Relaxed structures from a DFT study of B on O's site in TiO2 (P42/mnm)

They can include metastable forms and reference structures, such as a clean host or a free molecule. Learned potentials proposed many of the starting structures, and made any amorphous part.

A periodic cell (BO51Ti26, charge -3), relaxed in r2SCAN:
78
Lattice="9.1927 0 -2.9531 0 4.5963 -8.8593 4.5963 9.1927 0" pbc="T T T"
O 8.298 5.512 -10.303
Ti 6.877 6.859 -10.31
O 10.072 8.271 -10.326
O 8.29 10.073 -10.337
Ti 11.435 11.553 -10.337
O 10.045 12.88 -10.312
Ti 4.23 4.783 -8.862
B 1.823 5.543 -8.858
O 5.954 6.009 -8.857
O 7.783 7.78 -8.854
O 3.201 7.871 -8.862
Ti 9.186 9.172 -8.858
O 6.021 10.552 -8.86
O 10.588 10.571 -8.857
O 7.741 12.414 -8.861
O 12.363 12.394 -8.86
Ti 9.26 4.604 -8.82
O 10.6 5.956 -8.802
Ti 4.597 9.149 -8.847
O 5.445 3.692 -7.412
O 8.292 5.486 -7.381
Ti 6.875 6.84 -7.379
Ti 2.296 6.871 -7.425
O 5.488 8.278 -7.368
O 10.088 8.275 -7.388
O 3.713 10.106 -7.377
O 8.299 10.082 -7.388
O 12.892 10.109 -7.371
Ti 6.815 11.469 -7.358
Ti 11.438 11.555 -7.407
O 5.437 12.777 -7.331
O 3.845 5.65 -7.187
O 3.201 3.206 -5.922
O 7.778 3.217 -5.933
Ti 4.654 4.522 -5.926
Ti 9.219 4.585 -5.876
O 6.066 5.959 -5.878
O 10.608 5.96 -5.893
O 7.8 7.794 -5.924
Ti 4.549 9.232 -5.919
Ti 9.209 9.211 -5.928
O 6.019 10.558 -5.885
O 10.593 10.59 -5.912
O 3.216 7.845 -5.821
O 8.333 0.936 -4.461
O 10.107 8.262 -4.469
O 8.324 10.084 -4.454
Ti 2.377 2.282 -4.398
Ti 6.919 2.3 -4.424
O 0.892 3.667 -4.423
O 5.538 3.684 -4.41
O 10.065 3.659 -4.434
O 3.732 5.511 -4.416
O 8.321 5.499 -4.427
Ti 2.364 6.909 -4.449
Ti 6.906 6.936 -4.444
Ti 11.507 6.872 -4.445
O 5.514 8.277 -4.426
O 6.08 1.347 -2.992
O 1.419 1.363 -3.007
O 3.231 3.243 -3.033
Ti 4.586 4.607 -2.966
O 6.03 5.968 -2.981
Ti 4.632 9.225 -2.978
Ti 9.166 0.049 -2.944
O 7.796 3.191 -2.948
Ti 9.184 4.604 -2.93
O 10.584 5.971 -2.947
O 3.189 7.797 -2.938
O 7.808 7.795 -2.948
O 12.355 7.764 -2.946
Ti 9.267 9.122 -2.947
O 3.842 1.041 -1.676
O 5.499 3.679 -1.48
O 3.727 5.505 -1.48
Ti 6.82 6.894 -1.491
O 5.44 8.18 -1.526
Ti 2.301 2.279 -1.435

A periodic cell (BO51Ti26, charge +1), relaxed in r2SCAN:
78
Lattice="9.1927 0 -2.9531 0 4.5963 -8.8593 4.5963 9.1927 0" pbc="T T T"
O 8.26 5.487 -10.323
Ti 6.928 6.881 -10.339
O 10.103 8.286 -10.28
O 8.305 10.092 -10.335
Ti 11.448 11.497 -10.283
O 10.094 12.909 -10.331
Ti 4.622 4.686 -8.887
O 6.002 6.002 -8.858
B 1.454 6.1 -8.872
O 7.769 7.82 -8.852
Ti 9.185 9.221 -8.853
Ti 4.779 9.36 -8.881
O 6.039 10.629 -8.895
O 7.828 12.442 -8.89
O 12.404 12.359 -8.877
Ti 9.214 4.574 -8.827
O 2.414 7.012 -8.846
O 10.585 10.592 -8.83
O 10.586 5.954 -8.704
O 0.923 3.696 -7.387
O 5.515 3.729 -7.4
O 8.27 5.492 -7.393
Ti 6.905 6.927 -7.4
O 5.398 8.235 -7.416
O 10.09 8.286 -7.357
O 3.633 9.994 -7.418
O 8.297 10.106 -7.38
O 12.906 10.113 -7.368
Ti 11.506 11.497 -7.357
Ti 6.972 11.597 -7.439
O 3.727 5.546 -7.329
Ti 11.519 6.905 -7.184
Ti 2.377 6.919 -6.974
O 3.229 3.225 -5.97
O 5.985 10.585 -6.004
O 7.791 3.204 -5.907
Ti 4.677 4.595 -5.911
Ti 9.14 4.627 -5.895
O 6.014 6.003 -5.909
O 7.784 7.804 -5.922
Ti 9.219 9.197 -5.926
Ti 4.601 9.254 -5.931
O 10.591 10.603 -5.91
O 10.566 5.976 -5.845
O 3.218 7.865 -5.67
Ti 2.295 2.281 -4.59
O 10.11 3.703 -4.475
Ti 6.886 6.912 -4.475
O 8.297 10.091 -4.456
Ti 6.932 2.275 -4.437
O 0.873 3.666 -4.439
O 5.546 3.733 -4.422
O 3.74 5.535 -4.412
O 8.278 5.48 -4.415
O 5.51 8.295 -4.433
O 10.104 8.288 -4.43
O 12.879 10.096 -4.435
Ti 11.452 6.845 -4.328
O 3.257 3.244 -3.207
O 1.401 1.376 -3.078
O 6.006 1.411 -2.965
Ti 4.649 4.641 -2.982
O 7.825 7.811 -2.992
Ti 4.614 9.176 -2.967
Ti 9.23 9.239 -2.988
O 7.804 3.193 -2.939
Ti 9.2 4.568 -2.925
O 6.01 6.019 -2.931
O 10.545 5.978 -2.909
O 12.382 7.725 -2.921
Ti 13.738 9.156 -2.944
O 3.233 7.77 -2.829
Ti 2.349 2.413 -1.859
Ti 6.964 7 -1.56
O 3.724 0.954 -1.53
O 5.536 8.303 -1.476
O 5.422 3.65 -1.442
O 3.622 5.373 -1.424

A periodic cell (BO51Ti26, charge +3), relaxed in r2SCAN:
78
Lattice="9.1927 0 -2.9531 0 4.5963 -8.8593 4.5963 9.1927 0" pbc="T T T"
O 8.36 5.568 -10.383
Ti 6.947 6.968 -10.384
O 10.041 8.258 -10.361
O 10.097 12.842 -10.403
O 8.302 10.167 -10.309
Ti 11.514 11.384 -10.309
Ti 5.05 4.532 -8.865
Ti 9.223 4.664 -8.87
B 2.8 4.977 -8.857
O 6.094 5.999 -8.871
O 10.601 6 -8.871
O 3.123 7.833 -8.853
O 7.794 7.843 -8.861
Ti 4.613 9.199 -8.857
Ti 9.175 9.214 -8.866
O 6.007 10.605 -8.862
O 10.609 10.574 -8.854
O 12.317 12.436 -8.865
O 7.567 12.704 -8.857
O 3.578 5.427 -7.638
O 8.294 5.514 -7.371
Ti 6.944 6.955 -7.366
O 5.498 8.296 -7.406
O 10.074 8.299 -7.382
O 3.709 10.088 -7.369
O 12.904 10.088 -7.401
O 8.3 10.155 -7.399
Ti 6.837 11.48 -7.354
Ti 11.581 11.467 -7.384
O 5.431 12.862 -7.353
O 5.5 3.648 -7.322
Ti 11.462 6.904 -7.321
Ti 2.295 7.006 -7.329
O 3.154 3.227 -5.916
O 7.792 3.188 -5.897
Ti 4.543 4.56 -5.857
Ti 9.12 4.559 -5.932
O 5.946 6.03 -5.945
O 10.58 5.988 -5.903
O 3.24 7.75 -5.918
O 7.78 7.816 -5.898
Ti 4.637 9.148 -5.885
Ti 9.208 9.245 -5.933
O 5.994 10.585 -5.904
O 10.607 10.563 -5.896
O 5.462 3.708 -4.476
Ti 6.863 6.869 -4.485
O 8.332 0.951 -4.379
Ti 6.843 2.243 -4.415
Ti 2.264 2.295 -4.425
O 0.883 3.697 -4.43
O 10.052 3.664 -4.404
O 3.676 5.492 -4.423
O 8.276 5.514 -4.44
Ti 11.453 6.854 -4.44
O 5.49 8.298 -4.409
O 10.049 8.297 -4.396
O 8.284 10.109 -4.433
O 7.738 3.257 -2.976
Ti 9.169 4.639 -2.978
O 5.985 5.99 -2.958
O 10.582 5.965 -2.956
O 7.753 7.824 -2.953
O 12.365 7.767 -2.957
Ti 9.133 9.147 -3.01
O 1.404 1.403 -2.934
O 5.961 1.426 -2.92
O 3.227 3.156 -2.941
Ti 4.6 4.622 -2.935
O 3.152 7.815 -2.939
Ti 13.662 9.068 -2.937
Ti 4.607 9.218 -2.921
Ti 2.305 2.415 -1.5
O 5.482 3.707 -1.464
O 3.684 5.497 -1.49
Ti 6.852 6.889 -1.528
O 5.438 8.27 -1.495
O 3.58 0.831 -1.212

A periodic cell (BO51Ti26, charge -2, atomic moments summing to 0.8 μB), relaxed in r2SCAN:
78
Lattice="9.1927 0 -2.9531 0 4.5963 -8.8593 4.5963 9.1927 0" pbc="T T T"
O 8.298 5.515 -10.312
Ti 6.88 6.882 -10.328
O 10.067 8.266 -10.342
O 8.296 10.101 -10.32
Ti 11.432 11.521 -10.332
O 10.047 12.872 -10.304
Ti 4.347 4.772 -8.866
O 5.971 6.004 -8.858
O 7.787 7.783 -8.857
O 3.19 7.866 -8.86
Ti 4.606 9.166 -8.851
Ti 9.173 9.173 -8.85
O 6.027 10.562 -8.859
O 10.599 10.561 -8.858
O 12.361 12.395 -8.863
O 7.692 12.508 -8.862
Ti 9.256 4.606 -8.822
B 1.812 5.515 -8.844
O 10.6 5.964 -8.811
O 5.451 3.687 -7.418
O 8.295 5.483 -7.374
Ti 6.889 6.848 -7.376
Ti 2.31 6.929 -7.39
O 5.488 8.275 -7.376
O 10.089 8.275 -7.39
O 3.711 10.096 -7.376
O 8.307 10.103 -7.396
O 12.896 10.104 -7.378
Ti 6.821 11.484 -7.359
Ti 11.461 11.546 -7.411
O 5.427 12.791 -7.337
O 3.83 5.622 -7.22
O 3.2 3.205 -5.925
O 7.782 3.208 -5.927
Ti 4.645 4.527 -5.926
Ti 9.22 4.564 -5.878
O 10.607 5.948 -5.895
O 6.057 5.965 -5.882
O 7.798 7.798 -5.922
Ti 4.567 9.226 -5.917
Ti 9.222 9.212 -5.93
O 6.019 10.563 -5.898
O 10.598 10.59 -5.907
O 3.231 7.822 -5.819
Ti 6.914 6.931 -4.452
Ti 11.499 6.861 -4.454
O 10.108 8.263 -4.473
O 8.324 10.079 -4.452
O 8.336 0.942 -4.445
Ti 2.376 2.269 -4.403
Ti 6.91 2.303 -4.422
O 10.061 3.648 -4.41
O 0.894 3.668 -4.424
O 5.53 3.683 -4.412
O 3.729 5.499 -4.416
O 8.316 5.499 -4.431
Ti 2.354 6.898 -4.438
O 5.514 8.282 -4.424
O 6.074 1.343 -2.986
O 1.421 1.364 -2.995
O 3.234 3.222 -3.028
Ti 4.599 4.611 -2.967
O 6.029 5.97 -2.973
Ti 9.265 9.118 -2.952
Ti 4.635 9.217 -2.977
Ti 9.09 0.015 -2.943
O 7.783 3.209 -2.944
Ti 9.161 4.625 -2.928
O 10.578 5.969 -2.95
O 12.352 7.74 -2.948
O 3.183 7.801 -2.94
O 7.803 7.798 -2.945
O 3.849 1.024 -1.651
Ti 2.322 2.302 -1.456
O 5.494 3.674 -1.474
O 3.724 5.499 -1.483
Ti 6.815 6.909 -1.496
O 5.418 8.181 -1.526

A periodic cell (BO51Ti26, charge +2, atomic moments summing to 0.8 μB), relaxed in r2SCAN:
78
Lattice="9.1927 0 -2.9531 0 4.5963 -8.8593 4.5963 9.1927 0" pbc="T T T"
O 8.274 5.484 -10.333
Ti 6.921 6.889 -10.341
O 10.124 8.292 -10.279
O 8.304 10.096 -10.332
Ti 11.414 11.49 -10.267
O 10.092 12.911 -10.33
Ti 4.621 4.702 -8.876
O 6.012 6.003 -8.863
B 1.416 6.054 -8.87
O 2.356 6.948 -8.85
O 7.78 7.816 -8.861
Ti 4.793 9.371 -8.87
O 6.043 10.648 -8.891
O 12.402 12.359 -8.875
O 7.825 12.46 -8.899
Ti 9.19 4.563 -8.836
Ti 9.175 9.209 -8.845
O 10.584 10.587 -8.818
O 10.599 5.975 -8.722
Ti 6.988 11.608 -7.456
O 0.923 3.715 -7.394
O 5.514 3.732 -7.396
O 8.279 5.492 -7.393
Ti 6.907 6.93 -7.397
O 5.408 8.239 -7.42
O 10.094 8.283 -7.356
O 3.628 9.98 -7.419
O 8.301 10.118 -7.383
O 12.915 10.117 -7.368
Ti 11.495 11.505 -7.359
O 3.732 5.565 -7.331
Ti 11.51 6.882 -7.161
Ti 2.373 6.96 -6.945
O 3.226 3.231 -5.964
O 5.991 10.597 -6.023
O 7.796 3.198 -5.9
Ti 4.674 4.614 -5.909
Ti 9.133 4.602 -5.899
O 6.02 6.012 -5.909
O 7.791 7.808 -5.925
Ti 9.227 9.198 -5.924
Ti 4.597 9.268 -5.924
O 10.598 10.607 -5.901
O 10.564 5.969 -5.842
O 3.24 7.858 -5.657
Ti 2.285 2.273 -4.618
O 10.123 3.702 -4.469
Ti 6.901 6.923 -4.48
O 8.293 10.095 -4.459
Ti 6.922 2.276 -4.428
O 0.879 3.672 -4.449
O 5.551 3.737 -4.422
O 3.738 5.532 -4.408
O 8.282 5.478 -4.414
O 5.522 8.311 -4.43
O 10.107 8.291 -4.43
O 12.889 10.09 -4.429
Ti 11.444 6.819 -4.326
O 3.261 3.255 -3.214
O 1.413 1.399 -3.065
O 6.007 1.412 -2.963
Ti 4.667 4.65 -2.976
O 7.828 7.818 -2.987
Ti 4.608 9.158 -2.966
Ti 9.231 9.234 -2.992
O 7.816 3.189 -2.936
Ti 9.192 4.561 -2.936
O 6.01 6.029 -2.933
O 10.536 5.977 -2.908
O 12.364 7.688 -2.916
Ti 13.674 9.094 -2.95
O 3.233 7.767 -2.837
Ti 2.375 2.415 -1.897
Ti 6.976 6.983 -1.566
O 3.732 0.976 -1.528
O 5.53 8.316 -1.471
O 5.43 3.653 -1.44
O 3.621 5.365 -1.421

A periodic cell (BO51Ti26, charge +5), relaxed in r2SCAN:
78
Lattice="9.1927 0 -2.9531 0 4.5963 -8.8593 4.5963 9.1927 0" pbc="T T T"
B 8.889 7.053 -10.861
O 8.617 5.751 -10.505
O 9.974 7.84 -10.549
O 8.349 10.048 -10.35
Ti 6.515 6.904 -10.285
Ti 11.429 11.455 -10.256
O 10.079 12.863 -10.345
O 3.132 7.734 -8.853
O 7.757 7.761 -8.932
O 10.612 10.523 -8.855
O 5.997 10.587 -8.878
O 7.837 12.337 -8.887
O 12.4 12.407 -8.904
Ti 4.583 4.546 -8.847
Ti 9.38 4.624 -8.813
O 6 5.922 -8.823
Ti 9.077 9.22 -8.755
Ti 4.586 9.277 -8.801
O 0.952 3.739 -7.446
O 5.518 3.654 -7.388
O 3.695 5.451 -7.399
O 8.353 5.483 -7.436
Ti 6.995 6.859 -7.391
O 5.487 8.277 -7.401
O 10.073 8.258 -7.415
O 3.704 10.088 -7.37
O 8.288 10.059 -7.376
O 12.955 10.121 -7.375
Ti 11.579 11.501 -7.434
Ti 6.923 11.564 -7.423
Ti 11.489 6.903 -7.311
Ti 2.598 6.946 -7.226
O 6.021 10.61 -5.952
O 3.237 3.177 -5.932
O 7.807 3.17 -5.905
Ti 4.714 4.524 -5.896
Ti 9.173 4.484 -5.924
O 1.515 5.978 -5.907
O 6.025 5.984 -5.933
O 10.608 5.977 -5.916
O 7.819 7.77 -5.917
Ti 9.274 9.113 -5.86
Ti 4.711 9.216 -5.927
O 10.64 10.54 -5.891
O 3.239 7.864 -5.842
Ti 2.379 2.205 -4.53
Ti 6.846 2.196 -4.47
O 0.935 3.681 -4.46
O 10.103 3.663 -4.451
O 3.751 5.52 -4.469
O 8.297 5.465 -4.468
Ti 11.483 6.849 -4.481
Ti 6.852 6.935 -4.481
O 8.313 10.056 -4.453
O 8.396 0.926 -4.382
O 5.571 3.698 -4.403
O 10.085 8.249 -4.402
O 5.539 8.312 -4.421
O 3.257 3.244 -3.057
Ti 9.216 4.771 -3.056
O 5.996 1.359 -2.967
Ti 4.597 4.748 -3.006
O 6.024 5.993 -2.953
O 7.811 7.758 -2.962
Ti 4.662 9.31 -2.96
O 1.471 1.435 -2.945
O 10.627 5.939 -2.934
O 3.199 7.8 -2.921
O 12.342 7.752 -2.94
Ti 9.132 9.126 -2.915
O 7.928 3.083 -2.8
Ti 2.472 2.486 -1.66
O 5.394 3.691 -1.484
O 3.68 5.49 -1.476
Ti 6.933 6.844 -1.502
O 5.558 8.314 -1.466
O 3.681 0.908 -1.448
Ti 4.484 8.905 -0.076

A periodic cell (BO51Ti26, charge +5), relaxed in r2SCAN:
78
Lattice="9.1927 0 -2.9531 0 4.5963 -8.8593 4.5963 9.1927 0" pbc="T T T"
Ti 13.597 13.757 -11.695
O 10.153 12.872 -10.412
O 8.308 5.542 -10.296
Ti 6.883 7.003 -10.343
O 10.044 8.308 -10.341
O 8.306 10.151 -10.299
Ti 11.53 11.372 -10.285
B 2.359 4.653 -9.512
Ti 4.921 4.488 -8.975
Ti 9.276 4.642 -8.82
O 1.668 5.749 -8.787
O 5.912 6.052 -8.841
O 3.258 7.747 -8.788
O 7.79 7.818 -8.841
Ti 4.678 9.201 -8.793
Ti 9.139 9.221 -8.794
O 10.602 10.598 -8.837
O 6.021 10.66 -8.845
O 12.349 12.421 -8.833
O 7.682 12.788 -8.769
O 5.439 3.741 -7.363
O 8.295 5.514 -7.369
Ti 6.92 6.882 -7.363
O 10.111 8.321 -7.381
O 8.305 10.161 -7.385
Ti 11.557 11.53 -7.377
Ti 2.141 7.09 -7.328
O 5.546 8.34 -7.347
O 3.728 10.088 -7.346
O 12.913 10.109 -7.343
Ti 6.851 11.555 -7.298
O 5.423 12.859 -7.337
O 7.783 3.219 -5.878
O 3.198 3.271 -5.894
Ti 9.144 4.593 -5.926
O 1.481 5.971 -5.919
O 5.951 6.015 -5.92
O 10.617 6.014 -5.911
O 3.253 7.756 -5.941
O 7.789 7.813 -5.906
Ti 4.615 9.146 -5.885
Ti 9.255 9.255 -5.943
O 6.01 10.634 -5.888
O 10.583 10.626 -5.873
Ti 4.758 4.465 -5.695
Ti 6.918 6.983 -4.474
O 8.325 0.894 -4.382
Ti 6.919 2.216 -4.38
Ti 2.281 2.297 -4.417
O 0.9 3.717 -4.394
O 10.093 3.723 -4.375
O 3.738 5.485 -4.425
O 8.266 5.513 -4.432
Ti 2.363 6.904 -4.363
Ti 11.447 6.897 -4.416
O 5.522 8.339 -4.387
O 10.086 8.313 -4.429
O 8.278 10.109 -4.427
O 5.545 3.698 -4.316
Ti 9.143 9.179 -3.054
Ti 9.125 4.701 -2.992
O 7.831 7.761 -2.962
O 12.412 7.766 -2.959
Ti 4.643 9.301 -2.961
O 5.97 1.416 -2.905
O 1.392 1.492 -2.914
O 3.25 3.207 -2.93
O 7.793 3.216 -2.93
O 10.579 5.997 -2.932
O 5.939 6.064 -2.923
O 3.262 7.781 -2.91
Ti 4.525 4.705 -2.848
Ti 2.342 2.539 -1.487
O 5.517 3.768 -1.453
Ti 6.867 6.766 -1.532
O 3.474 0.732 -1.39
O 3.656 5.474 -1.399
O 5.848 8.543 -1.359

A periodic cell (BO127Ti64, charge +5), relaxed in r2SCAN:
192
Lattice="-9.1927 -9.1927 0 9.1927 -9.1927 0 0 -9.1927 11.8124" pbc="T T T"
O -1.417 -15.147 0.006
Ti -4.616 -13.777 0.028
Ti 4.617 -13.758 0.014
O 1.368 -12.388 0.006
O 5.984 -12.376 0.003
O -1.452 -10.563 0.002
O 3.19 -10.59 0.002
Ti 4.587 -9.18 0.017
O -3.317 -7.768 0.008
O 1.38 -7.779 0.001
O 6.004 -7.789 0.012
O -5.959 -6.08 0.043
O -1.418 -6.011 0.003
O 3.186 -5.973 0
Ti -0.025 -4.614 0.009
O -1.392 -1.403 0.001
O -6.121 -10.2 0.084
Ti 9.003 -9.181 0.089
O -7.537 -8.072 0.053
O -0.87 -17.415 1.492
Ti -2.352 -16.03 1.483
Ti 2.144 -15.914 1.511
O -3.716 -14.655 1.487
O 0.844 -14.694 1.461
O -0.914 -12.869 1.491
O 3.669 -12.909 1.478
O -5.502 -12.814 1.454
Ti -2.263 -11.495 1.486
Ti 2.287 -11.478 1.463
Ti 6.861 -11.516 1.517
O -8.381 -10.136 1.501
O 0.876 -10.086 1.475
O 5.492 -10.088 1.473
O -3.789 -10.048 1.489
O -0.936 -8.287 1.474
O 3.689 -8.281 1.475
Ti -2.298 -6.879 1.51
Ti 2.285 -6.882 1.461
O -3.683 -5.475 1.475
O 0.889 -5.478 1.476
O -0.91 -3.69 1.476
Ti -6.97 -11.475 1.552
O -3.201 -16.975 2.948
O 1.473 -17.05 2.907
O 3.23 -15.274 2.887
Ti 4.602 -13.797 2.947
O 1.374 -12.4 2.941
O 3.188 -10.595 2.946
O -6.008 -10.52 2.95
Ti -0.006 -9.173 2.936
Ti 4.59 -9.187 2.92
O -3.263 -7.813 2.933
O 1.386 -7.774 2.944
O 3.185 -5.959 2.939
Ti -0.025 -4.602 2.939
Ti 0.019 -18.41 3.008
O -1.414 -15.156 2.956
Ti -0.021 -13.778 3.025
Ti -4.625 -13.736 2.977
O -7.795 -12.37 2.967
O -3.212 -12.359 2.966
O 5.981 -12.394 2.959
O -1.428 -10.574 2.961
O 7.763 -10.579 2.957
O -1.42 -6.001 2.959
Ti -4.463 -9.34 3.185
O -0.897 -17.464 4.433
O 3.732 -17.516 4.447
Ti -2.295 -16.067 4.419
O -3.706 -14.659 4.42
O 0.908 -14.713 4.411
O 5.478 -14.7 4.426
O 3.666 -12.916 4.411
O 8.284 -12.881 4.421
O -5.495 -12.848 4.441
Ti -2.25 -11.567 4.449
Ti 2.277 -11.511 4.392
Ti 6.899 -11.478 4.447
O 0.892 -10.087 4.419
O 5.484 -10.09 4.416
O -0.918 -8.293 4.435
O 3.684 -8.283 4.407
Ti 2.306 -6.855 4.391
O 0.891 -5.48 4.417
O 0.884 -19.282 4.452
Ti 2.323 -16.141 4.458
O -0.89 -12.905 4.453
Ti -6.884 -11.469 4.487
O -3.66 -10.133 4.542
Ti -2.326 -6.903 4.462
Ti 4.589 -9.183 5.814
O 1.391 -21.567 5.909
O -1.415 -19.779 5.911
O 3.19 -19.76 5.935
Ti -0.029 -18.369 5.941
O -3.228 -16.981 5.895
O 1.405 -16.995 5.907
O 5.991 -16.986 5.935
O -5.995 -15.175 5.896
O -1.41 -15.192 5.923
O 3.195 -15.211 5.897
O 7.784 -15.183 5.9
Ti -4.584 -13.782 5.926
Ti 4.572 -13.768 5.893
O -3.169 -12.383 5.935
O 1.384 -12.397 5.901
O 5.979 -12.391 5.901
O -1.369 -10.592 5.916
O 3.192 -10.599 5.88
Ti 0.014 -9.198 5.866
O 1.391 -7.774 5.884
Ti -0.008 -4.583 5.862
Ti 4.563 -18.345 6.048
Ti 0.032 -13.839 5.96
Ti -6.926 -16.097 7.316
Ti 2.312 -11.455 7.319
O -0.905 -22.089 7.381
Ti -2.299 -20.698 7.385
Ti 2.276 -20.663 7.412
O -3.719 -19.286 7.36
O 0.884 -19.273 7.395
O -5.54 -17.502 7.352
O -0.936 -17.482 7.395
O 3.691 -17.473 7.439
Ti -2.364 -16.106 7.365
Ti 2.282 -16.078 7.408
Ti 6.885 -16.059 7.399
O -8.286 -14.675 7.366
O -3.697 -14.67 7.388
O 0.894 -14.698 7.41
O 5.492 -14.687 7.384
O -5.497 -12.872 7.39
O -0.899 -12.903 7.387
O 3.675 -12.908 7.379
Ti -2.241 -11.446 7.384
O -3.678 -10.078 7.418
O 0.927 -10.053 7.397
O -0.875 -8.271 7.4
Ti -4.657 -18.424 8.707
Ti 0.012 -22.993 8.788
O -1.406 -19.797 8.85
O -5.942 -15.187 8.836
Ti 4.603 -13.815 8.838
O 3.216 -10.651 8.842
Ti 0.021 -9.087 8.811
O -3.202 -21.595 8.853
O 1.387 -21.587 8.868
O 3.195 -19.78 8.88
Ti -0.039 -18.38 8.878
Ti 4.615 -18.389 8.934
O -3.291 -16.981 8.883
O 1.384 -16.978 8.867
O 6.01 -16.982 8.875
O -7.794 -16.902 8.871
O -1.433 -15.206 8.863
O 3.187 -15.177 8.867
O 7.808 -15.179 8.871
Ti -0.086 -13.826 8.885
Ti -4.568 -13.7 8.86
O -3.184 -12.356 8.863
O 1.339 -12.38 8.852
O -1.324 -10.582 8.906
O -3.671 -19.321 10.241
Ti 2.252 -11.681 10.241
O -0.896 -22.081 10.314
O 3.666 -22.101 10.345
Ti -2.268 -20.757 10.32
Ti 2.277 -20.668 10.343
O 0.874 -19.281 10.346
O -0.947 -17.486 10.342
Ti -2.346 -16.061 10.315
Ti 2.28 -16.082 10.337
Ti 6.876 -16.055 10.348
Ti -6.847 -15.86 10.255
O -3.694 -14.662 10.337
O 0.889 -14.673 10.339
O 5.488 -14.681 10.34
O -0.923 -12.901 10.348
O 3.707 -12.857 10.346
Ti -2.291 -11.483 10.326
O 0.906 -23.877 10.378
O 5.507 -19.279 10.359
O -5.74 -17.675 10.399
O 3.696 -17.475 10.353
O 8.341 -17.474 10.365
O 1.244 -9.876 10.431
B -6.851 -18.358 11.137
Ti -4.303 -18.522 11.688
Ti -0.073 -22.906 11.791
O -3.206 -21.563 11.811
Ti -0.021 -18.367 11.806
O 1.407 -12.342 11.803

A periodic cell (BO51Ti26, charge +5), relaxed in r2SCAN:
78
Lattice="9.1927 0 -2.9531 0 4.5963 -8.8593 4.5963 9.1927 0" pbc="T T T"
O 8.674 5.816 -10.431
Ti 6.722 7.021 -10.367
O 8.329 10.07 -10.369
O 10.057 12.811 -10.41
O 9.907 7.96 -10.334
Ti 11.382 11.359 -10.335
B 9.678 6.672 -9.915
Ti 4.689 4.498 -8.944
O 6.009 5.932 -8.919
O 10.434 6.072 -8.943
O 3.098 7.84 -8.95
O 7.72 7.803 -8.861
Ti 4.595 9.408 -8.949
O 10.6 10.499 -8.871
O 6.022 10.58 -8.893
O 7.839 12.341 -8.913
O 12.37 12.367 -8.927
Ti 9.236 4.364 -8.798
Ti 9.117 9.234 -8.808
Ti 6.942 11.56 -7.465
O 5.512 12.9 -7.451
O 5.519 3.641 -7.424
O 3.684 5.36 -7.448
O 8.286 5.412 -7.424
Ti 6.993 6.776 -7.429
Ti 11.493 6.909 -7.378
Ti 3.652 7.147 -7.381
O 5.268 8.116 -7.435
O 10.046 8.259 -7.409
O 3.711 10.106 -7.402
O 8.291 10.084 -7.392
Ti 11.498 11.479 -7.357
O 12.945 10.147 -7.342
O 5.949 5.984 -5.95
O 10.564 5.957 -5.952
O 7.765 7.768 -5.964
O 6.022 10.592 -5.978
O 3.212 3.166 -5.944
O 7.765 3.179 -5.916
Ti 4.659 4.446 -5.905
Ti 9.143 4.559 -5.875
Ti 9.226 9.142 -5.929
O 10.605 10.549 -5.918
O 3.19 7.929 -5.799
Ti 4.595 9.373 -5.834
Ti 2.33 2.196 -4.514
O 3.667 5.494 -4.528
Ti 11.359 6.843 -4.495
Ti 6.842 6.921 -4.526
O 5.505 8.325 -4.45
O 8.304 10.08 -4.463
O 8.367 0.92 -4.401
Ti 6.915 2.211 -4.423
O 0.923 3.646 -4.443
O 10.046 3.585 -4.441
O 5.479 3.676 -4.426
O 8.297 5.46 -4.446
O 10.05 8.25 -4.44
O 1.454 1.375 -2.972
O 3.212 3.232 -3.039
O 7.692 3.24 -2.986
Ti 9.146 4.505 -3.005
Ti 4.605 4.722 -3.049
O 10.597 5.875 -2.971
O 5.983 6.018 -2.984
O 3.168 7.789 -2.973
O 7.773 7.794 -3
O 12.303 7.764 -2.963
Ti 13.609 8.966 -2.993
Ti 9.142 9.199 -2.974
O 6.026 1.336 -2.94
Ti 4.668 9.158 -2.917
Ti 2.428 2.408 -1.681
Ti 7.001 6.862 -1.564
O 3.676 0.892 -1.461
O 5.418 3.722 -1.51
O 3.676 5.54 -1.534
O 5.526 8.326 -1.417
